Relaxed structures: Ni3Cu

In Ni3Cu, one Cu atom in 9 was replaced by Zn or Cd. All runs used one cell of 36 atoms, in which the atoms and the lattice relaxed.

Ni3Cu (C2/m), spin-polarized, relaxed in r2SCAN:
{"group": "C2/m", "cell": {"a": 4.283, "b": 2.469, "c": 8.224, "beta": 99.85}, "sites": [["Cu", "2d", 0, 0.5, 0.5], ["Ni", "2a", 0, 0, 0], ["Ni", "4i", 0.2482, 0.5, 0.2453]]}

Zn substituting for Cu in Ni3Cu (C2/m), 1 in 9, spin-polarized, relaxed in r2SCAN:
{"group": "C2/m", "cell": {"a": 12.875, "b": 7.42, "c": 8.227, "beta": 99.83}, "sites": [["Cu", "4h", 0, 0.3346, 0.5], ["Cu", "4i", 0.1667, 0.5, 0.5004], ["Cu", "8j", 0.1673, 0.1673, 0.4999], ["Ni", "2b", 0, 0.5, 0], ["Ni", "4g", 0, 0.1666, 0], ["Ni", "4i", 0.083, 0, 0.2444], ["Ni", "4i", 0.0841, 0.5, 0.7552], ["Ni", "4i", 0.1668, 0, 0.9993], ["Ni", "4i", 0.2493, 0.5, 0.2456], ["Ni", "8j", 0.0827, 0.3335, 0.2454], ["Ni", "8j", 0.0842, 0.1673, 0.7554], ["Ni", "8j", 0.1669, 0.3335, 0.0007], ["Ni", "8j", 0.2494, 0.1666, 0.245], ["Zn", "2c", 0, 0, 0.5]]}

Zn substituting for Cu in Ni3Cu (C2/m), 1 in 9, spin-polarized, relaxed in PBEsol:
{"group": "C2/m", "cell": {"a": 12.806, "b": 7.393, "c": 8.2, "beta": 100.01}, "sites": [["Cu", "4h", 0, 0.3346, 0.5], ["Cu", "4i", 0.1667, 0.5, 0.5004], ["Cu", "8j", 0.1673, 0.1673, 0.4999], ["Ni", "2b", 0, 0.5, 0], ["Ni", "4g", 0, 0.1666, 0], ["Ni", "4i", 0.0832, 0, 0.2454], ["Ni", "4i", 0.0839, 0.5, 0.7544], ["Ni", "4i", 0.1667, 0, 0.9995], ["Ni", "4i", 0.2496, 0.5, 0.2465], ["Ni", "8j", 0.0829, 0.3334, 0.2462], ["Ni", "8j", 0.084, 0.1673, 0.7544], ["Ni", "8j", 0.1668, 0.3335, 0.0006], ["Ni", "8j", 0.2496, 0.1665, 0.2456], ["Zn", "2c", 0, 0, 0.5]]}

Cd substituting for Cu in Ni3Cu (C2/m), 1 in 9, spin-polarized, relaxed in r2SCAN:
{"group": "C2/m", "cell": {"a": 12.944, "b": 7.46, "c": 8.273, "beta": 99.82}, "sites": [["Cd", "2c", 0, 0, 0.5], ["Cu", "4h", 0, 0.3403, 0.5], ["Cu", "4i", 0.1667, 0.5, 0.5015], ["Cu", "8j", 0.17, 0.1702, 0.4994], ["Ni", "2b", 0, 0.5, 0], ["Ni", "4g", 0, 0.1678, 0], ["Ni", "4i", 0.0845, 0, 0.2379], ["Ni", "4i", 0.0846, 0.5, 0.7571], ["Ni", "4i", 0.1677, 0, 0.9984], ["Ni", "4i", 0.2495, 0.5, 0.2473], ["Ni", "8j", 0.0826, 0.3336, 0.2458], ["Ni", "8j", 0.0862, 0.171, 0.7613], ["Ni", "8j", 0.1673, 0.3345, 0.003], ["Ni", "8j", 0.2495, 0.1662, 0.2437]]}

Cd substituting for Cu in Ni3Cu (C2/m), 1 in 9, spin-polarized, relaxed in PBEsol:
{"group": "C2/m", "cell": {"a": 12.871, "b": 7.431, "c": 8.243, "beta": 100.02}, "sites": [["Cd", "2c", 0, 0, 0.5], ["Cu", "4h", 0, 0.34, 0.5], ["Cu", "4i", 0.1667, 0.5, 0.5015], ["Cu", "8j", 0.1699, 0.1701, 0.4995], ["Ni", "2b", 0, 0.5, 0], ["Ni", "4g", 0, 0.1676, 0], ["Ni", "4i", 0.0843, 0.5, 0.7564], ["Ni", "4i", 0.0848, 0, 0.2394], ["Ni", "4i", 0.1675, 0, 0.9987], ["Ni", "4i", 0.2498, 0.5, 0.248], ["Ni", "8j", 0.0828, 0.3336, 0.2466], ["Ni", "8j", 0.0859, 0.171, 0.7604], ["Ni", "8j", 0.1672, 0.3344, 0.0029], ["Ni", "8j", 0.2497, 0.1662, 0.2445]]}
